Monoclinic Zr2Ti3 from first principles

The starting structure is that of Ti (P6_3/mmc), with 2/5 of the Ti replaced by Zr in one ordered arrangement.

Method
The geometry is from PBEsol (420 eV cutoff) under symmetry constraints. Single-point runs followed with r2SCAN. Values from the machine-learned potential PET-MAD-S 1.6 follow a separate relaxation.

Computing times, on virtual CPUs of a shared Intel Xeon (Granite Rapids) server
Method | k-points | One run
PBEsol | 11×11×3 | 3.5 min on 2 CPUs
r2SCAN | 11×11×3 | 2.8 min on 2 CPUs
PET-MAD-S 1.6 | n/a | 1.1 s on 1 CPU
One run is the wall time to compute the 10-atom cell from scratch, at fixed geometry with those k-points, plus any analysis of its bands, orbitals and charges, which differs between methods.

The density of states is a broadened average over interpolated bands, and can be 20% or more from the value at the Fermi level itself. The k-mesh alone can make changes of about 3% in the density of states, so its trend here is hardly resolved.

Structure
The crystal is monoclinic (Cm). Its primitive cell in fractional coordinates:
a, b, c = 5.692, 5.692, 11.424 Å; α, β, γ = 93.53°, 93.53°, 31.02°
Ti 0.6293 0.6293 0.981
Ti 0.7553 0.7553 0.2154
Ti 0.0431 0.0431 0.1767
Ti 0.1682 0.1682 0.4053
Ti 0.9688 0.9688 0.8242
Ti 0.2349 0.2349 0.7947
Zr 0.4385 0.4385 0.3688
Zr 0.5703 0.5703 0.6263
Zr 0.8296 0.8296 0.5831
Zr 0.3619 0.3619 0.0245

Stability
At 0 K, PET-MAD-S 1.6 finds no imaginary vibration in a supercell of 40 atoms. In PBEsol it is unstable against its elements.

Properties
Method | Formation energy (eV/atom) | Volume per atom (Å³) | Bulk modulus (GPa) | Density of states at E_F (states/eV per atom)
PBEsol | 0.044 | 19.04 | n/a | 1.16
PET-MAD-S 1.6 | 0.048 | 19.96 | 88 | n/a
r2SCAN | n/a | n/a | n/a | 1.00

It has no band gap in PBEsol, and the states at the Fermi level are mainly Ti d and Zr d.